Relaxed structures: Ni3Cu2Ga

In Ni3Cu2Ga, a fraction x of the Ga atoms was replaced by Al. Every composition used one cell of 12 atoms with 2 of these sites, and the atoms and the lattice relaxed.

Ni3Cu2Ga (C2/m), relaxed in PBEsol:
{"group": "C2/m", "cell": {"a": 6.797, "b": 4.018, "c": 4.876, "beta": 91.96}, "sites": [["Cu", "4i", 0.1663, 0.5, 0.1562], ["Ga", "2c", 0, 0, 0.5], ["Ni", "2a", 0, 0, 0], ["Ni", "4i", 0.1671, 0.5, 0.6609]]}

Ni6Cu4AlGa (C2/m), unstable to distortion according to a learned potential, relaxed in HSE06:
{"group": "C2/m", "cell": {"a": 12.005, "b": 3.994, "c": 6.919, "beta": 125.19}, "sites": [["Al", "2d", 0, 0.5, 0.5], ["Cu", "4i", 0.1706, 0, 0.8361], ["Cu", "4i", 0.1715, 0.5, 0.3393], ["Ga", "2a", 0, 0, 0], ["Ni", "4i", 0.0793, 0, 0.4129], ["Ni", "4i", 0.0797, 0.5, 0.9126], ["Ni", "4i", 0.2495, 0.5, 0.7502]]}

Ni3Cu2Al (C2/m), relaxed in PBEsol:
{"group": "C2/m", "cell": {"a": 6.8, "b": 4.005, "c": 4.867, "beta": 91.63}, "sites": [["Al", "2c", 0, 0, 0.5], ["Cu", "4i", 0.1663, 0.5, 0.1618], ["Ni", "2a", 0, 0, 0], ["Ni", "4i", 0.1671, 0.5, 0.6646]]}
